Relaxed structures: Sc2IrCoGa4

Biaxial strain was applied to Sc2IrCoGa4 in the (001) plane. Positive strain is tensile. Indices refer to the conventional cell of the ordered crystal (Amm2). The atoms and the rest of the lattice relaxed, so that the only stress is the imposed one.

Sc2IrCoGa4 (Amm2), relaxed in PBEsol (VASP):
{"group": "Amm2", "cell": {"a": 6.551, "b": 4.068, "c": 9.476}, "sites": [["Co", "2a", 0, 0, 0.2781], ["Ga", "4c", 0.1908, 0, 0.7105], ["Ga", "4c", 0.2892, 0, 0.4374], ["Ir", "2b", 0.5, 0, 0.8689], ["Sc", "2a", 0, 0, 0.0009], ["Sc", "2b", 0.5, 0, 0.1551]]}

Sc2IrCoGa4 (Amm2), -2% biaxial strain in the (001) plane, relaxed in r2SCAN (VASP):
{"group": "Amm2", "cell": {"a": 6.457, "b": 4.005, "c": 9.728}, "sites": [["Co", "2a", 0, 0, 0.2805], ["Ga", "4c", 0.1909, 0, 0.7096], ["Ga", "4c", 0.2894, 0, 0.4386], ["Ir", "2b", 0.5, 0, 0.8675], ["Sc", "2a", 0, 0, 0.0009], ["Sc", "2b", 0.5, 0, 0.1535]]}

Sc2IrCoGa4 (Amm2), -2% biaxial strain in the (001) plane, relaxed in PBEsol (VASP):
{"group": "Amm2", "cell": {"a": 6.421, "b": 3.987, "c": 9.662}, "sites": [["Co", "2a", 0, 0, 0.2802], ["Ga", "4c", 0.1917, 0, 0.7084], ["Ga", "4c", 0.2886, 0, 0.4399], ["Ir", "2b", 0.5, 0, 0.8676], ["Sc", "2a", 0, 0, 0.0003], ["Sc", "2b", 0.5, 0, 0.1542]]}

Sc2IrCoGa4 (Amm2), -1% biaxial strain in the (001) plane, relaxed in r2SCAN (VASP):
{"group": "Amm2", "cell": {"a": 6.523, "b": 4.046, "c": 9.633}, "sites": [["Co", "2a", 0, 0, 0.2791], ["Ga", "4c", 0.1907, 0, 0.7109], ["Ga", "4c", 0.2893, 0, 0.4371], ["Ir", "2b", 0.5, 0, 0.8685], ["Sc", "2a", 0, 0, 0.0015], ["Sc", "2b", 0.5, 0, 0.154]]}

Sc2IrCoGa4 (Amm2), -1% biaxial strain in the (001) plane, relaxed in PBEsol (VASP):
{"group": "Amm2", "cell": {"a": 6.486, "b": 4.027, "c": 9.564}, "sites": [["Co", "2a", 0, 0, 0.2788], ["Ga", "4c", 0.1912, 0, 0.7096], ["Ga", "4c", 0.2888, 0, 0.4386], ["Ir", "2b", 0.5, 0, 0.8685], ["Sc", "2a", 0, 0, 0.0007], ["Sc", "2b", 0.5, 0, 0.1547]]}

Sc2IrCoGa4 (Amm2), +1% biaxial strain in the (001) plane, relaxed in r2SCAN (VASP):
{"group": "Amm2", "cell": {"a": 6.655, "b": 4.128, "c": 9.467}, "sites": [["Co", "2a", 0, 0, 0.2783], ["Ga", "4c", 0.1897, 0, 0.7126], ["Ga", "4c", 0.2902, 0, 0.4351], ["Ir", "2b", 0.5, 0, 0.8687], ["Sc", "2a", 0, 0, 0.0021], ["Sc", "2b", 0.5, 0, 0.1544]]}

Sc2IrCoGa4 (Amm2), +1% biaxial strain in the (001) plane, relaxed in PBEsol (VASP):
{"group": "Amm2", "cell": {"a": 6.618, "b": 4.109, "c": 9.394}, "sites": [["Co", "2a", 0, 0, 0.278], ["Ga", "4c", 0.1902, 0, 0.7114], ["Ga", "4c", 0.2898, 0, 0.4365], ["Ir", "2b", 0.5, 0, 0.8688], ["Sc", "2a", 0, 0, 0.0013], ["Sc", "2b", 0.5, 0, 0.1552]]}

Sc2IrCoGa4 (Amm2), +2% biaxial strain in the (001) plane, relaxed in r2SCAN (VASP):
{"group": "Amm2", "cell": {"a": 6.721, "b": 4.169, "c": 9.389}, "sites": [["Co", "2a", 0, 0, 0.2787], ["Ga", "4c", 0.1892, 0, 0.7132], ["Ga", "4c", 0.2909, 0, 0.4345], ["Ir", "2b", 0.5, 0, 0.8681], ["Sc", "2a", 0, 0, 0.0023], ["Sc", "2b", 0.5, 0, 0.1544]]}

Sc2IrCoGa4 (Amm2), +2% biaxial strain in the (001) plane, relaxed in PBEsol (VASP):
{"group": "Amm2", "cell": {"a": 6.683, "b": 4.149, "c": 9.312}, "sites": [["Co", "2a", 0, 0, 0.2783], ["Ga", "4c", 0.1895, 0, 0.7121], ["Ga", "4c", 0.2905, 0, 0.4357], ["Ir", "2b", 0.5, 0, 0.8682], ["Sc", "2a", 0, 0, 0.0016], ["Sc", "2b", 0.5, 0, 0.1553]]}

Sc2IrCoGa4 (Amm2), +2% biaxial strain in the (001) plane, other dimensions held, relaxed in r2SCAN (VASP):
{"group": "Amm2", "cell": {"a": 6.721, "b": 4.169, "c": 9.548}, "sites": [["Co", "2a", 0, 0, 0.2785], ["Ga", "4c", 0.1897, 0, 0.714], ["Ga", "4c", 0.2908, 0, 0.4337], ["Ir", "2b", 0.5, 0, 0.8683], ["Sc", "2a", 0, 0, 0.0031], ["Sc", "2b", 0.5, 0, 0.1537]]}

Sc2IrCoGa4 (Amm2), +2% biaxial strain in the (001) plane, other dimensions held, relaxed in PBEsol (VASP):
{"group": "Amm2", "cell": {"a": 6.683, "b": 4.149, "c": 9.475}, "sites": [["Co", "2a", 0, 0, 0.2782], ["Ga", "4c", 0.1902, 0, 0.7126], ["Ga", "4c", 0.2903, 0, 0.4351], ["Ir", "2b", 0.5, 0, 0.8684], ["Sc", "2a", 0, 0, 0.0023], ["Sc", "2b", 0.5, 0, 0.1546]]}
